Relaxed structures: Sc3GaAl2N6

In Sc3GaAl2N6, a fraction x of the Ga atoms was replaced by In. Every composition used one cell of 24 atoms with 2 of these sites, and the atoms and the lattice relaxed.

Sc3GaAl2N6 (Cm), relaxed in r2SCAN (VASP):
{"group": "Cm", "cell": {"a": 5.736, "b": 3.312, "c": 15.889, "beta": 90.0}, "sites": [["Al", "2a", 0.3331, 0, 0.9981], ["Al", "2a", 0.4999, 0.5, 0.8475], ["Ga", "2a", 0.4998, 0.5, 0.154], ["N", "2a", 0.0001, 0, 0.6333], ["N", "2a", 0.0001, 0, 0.2766], ["N", "2a", 0.3332, 0, 0.1176], ["N", "2a", 0.3333, 0, 0.8144], ["N", "2a", 0.3336, 0, 0.4538], ["N", "2a", 0.4998, 0.5, 0.9663], ["Sc", "2a", 0.0002, 0, 0.4995], ["Sc", "2a", 0.3334, 0, 0.6791], ["Sc", "2a", 0.3335, 0, 0.3198]]}

Sc3GaAl2N6 (started in Cm), relaxed in PBEsol (Quantum ESPRESSO) (doubtful: it relaxed to a cell whose proportions differ from the given one's by over 8%):
{"group": "P3m1", "cell": {"a": 3.304, "c": 15.753}, "sites": [["Al", "1a", 0, 0, 0.0024], ["Al", "1b", "1/3", "2/3", 0.1545], ["Ga", "1b", "1/3", "2/3", 0.8448], ["N", "1a", 0, 0, 0.1874], ["N", "1a", 0, 0, 0.5452], ["N", "1a", 0, 0, 0.8812], ["N", "1b", "1/3", "2/3", 0.0341], ["N", "1b", "1/3", "2/3", 0.3671], ["N", "1b", "1/3", "2/3", 0.7211], ["Sc", "1a", 0, 0, 0.3225], ["Sc", "1a", 0, 0, 0.679], ["Sc", "1b", "1/3", "2/3", 0.5007]]}

Sc3InAl2N6 (Cm), relaxed in r2SCAN (VASP):
{"group": "Cm", "cell": {"a": 5.86, "b": 3.384, "c": 16.062, "beta": 90.0}, "sites": [["Al", "2a", 0.3331, 0, 0.9885], ["Al", "2a", 0.4999, 0.5, 0.842], ["In", "2a", 0.4999, 0.5, 0.1537], ["N", "2a", 0.0001, 0, 0.29], ["N", "2a", 0.0001, 0, 0.6358], ["N", "2a", 0.3333, 0, 0.1057], ["N", "2a", 0.3333, 0, 0.8107], ["N", "2a", 0.3335, 0, 0.4625], ["N", "2a", 0.4998, 0.5, 0.9588], ["Sc", "2a", 0.0001, 0, 0.5041], ["Sc", "2a", 0.3335, 0, 0.3305], ["Sc", "2a", 0.3335, 0, 0.6777]]}

Sc3InAl2N6 (started in Cm), relaxed in PBEsol (Quantum ESPRESSO) (doubtful: it relaxed to a cell whose proportions differ from the given one's by over 8%):
{"group": "P3m1", "cell": {"a": 3.376, "c": 15.888}, "sites": [["Al", "1a", 0, 0, 0.1602], ["Al", "1c", "2/3", "1/3", 0.0119], ["In", "1a", 0, 0, 0.8448], ["N", "1a", 0, 0, 0.0415], ["N", "1a", 0, 0, 0.3646], ["N", "1a", 0, 0, 0.7076], ["N", "1c", "2/3", "1/3", 0.191], ["N", "1c", "2/3", "1/3", 0.5365], ["N", "1c", "2/3", "1/3", 0.8928], ["Sc", "1a", 0, 0, 0.4964], ["Sc", "1c", "2/3", "1/3", 0.3242], ["Sc", "1c", "2/3", "1/3", 0.6685]]}
